Relaxed structures: SrRuO3

In SrRuO3, a fraction x of the Ru atoms was replaced by Hf. Every composition used one cell of 10 atoms with 2 of these sites, and the atoms and the lattice relaxed.

Sr2HfRuO6 (I4/m), spin-polarized, relaxed in PBE (VASP):
{"group": "I4/m", "cell": {"a": 5.685, "c": 8.131}, "sites": [["Hf", "2a", 0, 0, 0], ["O", "4e", 0, 0, 0.2538], ["O", "8h", 0.208, 0.2838, 0.5], ["Ru", "2b", 0, 0, 0.5], ["Sr", "4d", 0, 0.5, 0.25]]}
